Crystal record: CsNa4Ba (P-6m2)

This crystal was built from KNa4Ba (P-6m2; itself made from Na2Ba by substitution) by replacing K by Cs.

How was it computed?
PBEsol: plane-wave DFT (VASP), gave the structure
PET-MAD-S 1.6: machine-learned potential, relaxed for itself

Computing times, on virtual CPUs of a shared server
Method | k-points | One run
PBEsol (VASP) | 5×5×3 | 3.7 min on 1 CPU
PET-MAD-S 1.6 | n/a | under 1 s on 1 CPU
One run is the wall time to compute the 12-atom cell from scratch, at fixed geometry with those k-points, plus any analysis of its bands, orbitals and charges, which differs between methods.

The density of states is a broadened average over interpolated bands, and can be 20% or more from the value at the Fermi level itself.

Where are the atoms?
The crystal is hexagonal (P-6m2). Its primitive cell in POSCAR format:
CsNa4Ba
1.0
3.7065 6.4199 0
-7.4131 0 0
0 0 11.9706
Na Cs Ba
8 2 2
Direct
0.6667 0.8333 0.5
0.5037 0.0074 0
0.5037 0.4963 0
0.1667 0.8333 0.5
0.3333 0.6667 0.7477
0.3333 0.6667 0.2523
0.9926 0.4963 0
0.1667 0.3333 0.5
0 0 0.1902
0 0 0.8098
0.6667 0.3333 0.681
0.6667 0.3333 0.319

What does the calculation predict?
Property | PBEsol | PET-MAD-S 1.6
Formation energy (eV/atom) | 0.017 | 0.023
Volume per atom (Å³) | 47.47 | 51.13
Bulk modulus (GPa) | n/a | 6
Density of states within 0.4 eV of E_F (states/eV per atom) | 0.76 | n/a

It has no band gap in PBEsol.

What is known of its stability?
At 0 K, PET-MAD-S 1.6 finds no imaginary vibration in a supercell of 48 atoms.